Relaxed structures: Cs2TaCl6

In Cs2TaCl6, a fraction x of the Cs atoms was replaced by K. Every composition used one cell of 18 atoms with 4 of these sites, and the atoms and the lattice relaxed.

Cs2TaCl6 (I4/mmm), relaxed in PBE (VASP):
{"group": "I4/mmm", "cell": {"a": 7.509, "c": 10.623}, "sites": [["Cl", "4e", 0, 0, 0.2282], ["Cl", "8h", 0.2283, 0.2283, 0], ["Cs", "4d", 0, 0.5, 0.25], ["Ta", "2a", 0, 0, 0]]}

Cs2TaCl6 (started in I4/mmm), relaxed in MS2 (GPAW):
{"group": "Fm-3m", "cell": {"a": 10.397}, "sites": [["Cl", "24e", 0, 0, 0.2318], ["Cs", "8c", 0.25, 0.25, 0.25], ["Ta", "4a", 0, 0, 0]]}

CsKTaCl6 (I-4m2), relaxed in PBE (VASP):
{"group": "I-4m2", "cell": {"a": 7.334, "c": 10.38}, "sites": [["Cl", "4e", 0, 0, 0.2333], ["Cl", "8g", 0.2334, 0.2334, 0], ["Cs", "2d", 0, 0.5, 0.75], ["K", "2c", 0, 0.5, 0.25], ["Ta", "2a", 0, 0, 0]]}

CsKTaCl6 (I-4m2), relaxed in MS2 (GPAW):
{"group": "I-4m2", "cell": {"a": 7.185, "c": 10.168}, "sites": [["Cl", "4e", 0, 0, 0.2367], ["Cl", "8g", 0.2369, 0.2369, 0], ["Cs", "2d", 0, 0.5, 0.75], ["K", "2c", 0, 0.5, 0.25], ["Ta", "2a", 0, 0, 0]]}

K2TaCl6 (I4/mmm), relaxed in PBE (VASP):
{"group": "I4/mmm", "cell": {"a": 7.133, "c": 10.094}, "sites": [["Cl", "4e", 0, 0, 0.2393], ["Cl", "8h", 0.2395, 0.2395, 0], ["K", "4d", 0, 0.5, 0.25], ["Ta", "2a", 0, 0, 0]]}

K2TaCl6 (I4/mmm), relaxed in MS2 (GPAW):
{"group": "I4/mmm", "cell": {"a": 6.998, "c": 9.906}, "sites": [["Cl", "4e", 0, 0, 0.2423], ["Cl", "8h", 0.2425, 0.2425, 0], ["K", "4d", 0, 0.5, 0.25], ["Ta", "2a", 0, 0, 0]]}
